Relaxed structures: SiSbAsO7

Hydrostatic pressure was applied to SiSbAsO7. The atoms and the lattice relaxed at each pressure.

SiSbAsO7 (P63), relaxed in PBE (VASP):
{"group": "P6_3", "cell": {"a": 5.023, "c": 13.168}, "sites": [["As", "2b", "1/3", "2/3", 0.8898], ["O", "2b", "1/3", "2/3", 0.7583], ["O", "6c", 0.0062, 0.2891, 0.0787], ["O", "6c", 0.0286, 0.7208, 0.918], ["Sb", "2b", "1/3", "2/3", 0.6131], ["Si", "2a", 0, 0, 0.4986]]}

SiSbAsO7 (P63), relaxed in r2SCAN+rVV10 (VASP):
{"group": "P6_3", "cell": {"a": 4.91, "c": 12.985}, "sites": [["As", "2b", "1/3", "2/3", 0.8895], ["O", "2b", "1/3", "2/3", 0.7583], ["O", "6c", 0.0137, 0.296, 0.0787], ["O", "6c", 0.0222, 0.7136, 0.9182], ["Sb", "2b", "1/3", "2/3", 0.613], ["Si", "2a", 0, 0, 0.4985]]}

SiSbAsO7 (P63), at 5 GPa, relaxed in PBE (VASP):
{"group": "P6_3", "cell": {"a": 4.889, "c": 12.914}, "sites": [["As", "2b", "1/3", "2/3", 0.8899], ["O", "2b", "1/3", "2/3", 0.7575], ["O", "6c", 0.01, 0.7051, 0.9174], ["O", "6c", 0.0253, 0.3029, 0.0802], ["Sb", "2b", "1/3", "2/3", 0.611], ["Si", "2a", 0, 0, 0.4988]]}

SiSbAsO7 (P63), at 10 GPa, relaxed in PBE (VASP):
{"group": "P6_3", "cell": {"a": 4.801, "c": 12.652}, "sites": [["As", "2b", "1/3", "2/3", 0.8901], ["O", "2b", "1/3", "2/3", 0.7565], ["O", "6c", 0.0028, 0.3055, 0.4168], ["O", "6c", 0.0382, 0.3113, 0.0819], ["Sb", "2b", "1/3", "2/3", 0.6082], ["Si", "2a", 0, 0, 0.4991]]}

SiSbAsO7 (P63), at 20 GPa, relaxed in PBE (VASP) (doubtful):
{"group": "P6_3", "cell": {"a": 4.71, "c": 11.96}, "sites": [["As", "2b", "1/3", "2/3", 0.8905], ["O", "2b", "1/3", "2/3", 0.7526], ["O", "6c", 0.0208, 0.3203, 0.4158], ["O", "6c", 0.0546, 0.3203, 0.087], ["Sb", "2b", "1/3", "2/3", 0.5967], ["Si", "2a", 0, 0, 0.0019]]}

SiSbAsO7 (P63), at 20 GPa, relaxed in r2SCAN+rVV10 (VASP):
{"group": "P6_3", "cell": {"a": 4.65, "c": 11.96}, "sites": [["As", "2b", "1/3", "2/3", 0.8901], ["O", "2b", "1/3", "2/3", 0.7535], ["O", "6c", 0.019, 0.3203, 0.4162], ["O", "6c", 0.0544, 0.3213, 0.0857], ["Sb", "2b", "1/3", "2/3", 0.5995], ["Si", "2a", 0, 0, 0.0011]]}
